ZnAl4As4Se (R3m)

The starting structure is a calculated one, made by putting other elements into a structure from the Materials Project or the Crystallography Open Database and relaxing it with the learned potential PET-OMat.

How was it computed?
HSE06: hybrid DFT (our DFT code), gave the structure
r2SCAN: meta-GGA DFT (our DFT code), relaxed for itself
MACE-MPA-0+D3(BJ): machine-learned potential, relaxed for itself

Computing times, on virtual CPUs of a shared AMD EPYC server
Method | k-points | One run
HSE06 (our DFT code) | 7×7×7 | 2.4 min on 12 CPUs
HSE06 (VASP) | 4×4×4 | not given
r2SCAN (our DFT code) | 7×7×7 | 87 s on 2 CPUs
rSCAN (VASP) | 7×7×7 | not given
sX-LDA (VASP) | 4×4×4 | not given
MACE-MPA-0+D3(BJ) | n/a | under 1 s on 1 CPU
One run is the wall time to compute the 10-atom cell from scratch, at fixed geometry with those k-points, plus any analysis of its bands, orbitals and charges, which differs between methods. Semilocal runs correct the energies, forces and stresses of HSE06 (VASP) and sX-LDA (VASP) for a coarse k-mesh, and a single run's time leaves them out.

What does the calculation predict?
Property | HSE06 | r2SCAN | MACE-MPA-0+D3(BJ)
Band gap (eV) | 2.14 | 1.84 | n/a
Formation energy (eV/atom) | −0.672 | −0.672 | −0.472
Volume per atom (Å³) | 22.98 | 22.86 | 22.73
Bulk modulus (GPa) | n/a | n/a | 84
Harmonic-mean electron mass (m_e) | n/a | 0.341 | n/a
Harmonic-mean hole mass (m_e) | n/a | 0.33 | n/a

In HSE06 the gap is indirect; the valence edge is mainly As p; the conduction edge is mainly Al p and As s.

What is known of its stability?
At 0 K, PBEsol in our DFT code finds no imaginary vibration at the zone centre.

Where are the atoms?
data_ZnAl4As4Se
_symmetry_space_group_name_H-M 'R3m'
_symmetry_Int_Tables_number 160
_cell_length_a 4.021
_cell_length_b 4.021
_cell_length_c 49.249
_cell_angle_alpha 90
_cell_angle_beta 90
_cell_angle_gamma 120
loop_
_atom_site_label
_atom_site_fract_x
_atom_site_fract_y
_atom_site_fract_z
Al1 0 0 0.1984
Al2 0 0 0.3986
Al3 0 0 0.5982
Al4 0 0 0.7985
Zn1 0 0 0.9999
As1 0 0 0.049
As2 0 0 0.2487
As3 0 0 0.4488
As4 0 0 0.8488
Se1 0 0 0.6473

Zn has 1 As at 2.42 and 3 Se at 2.51 Å.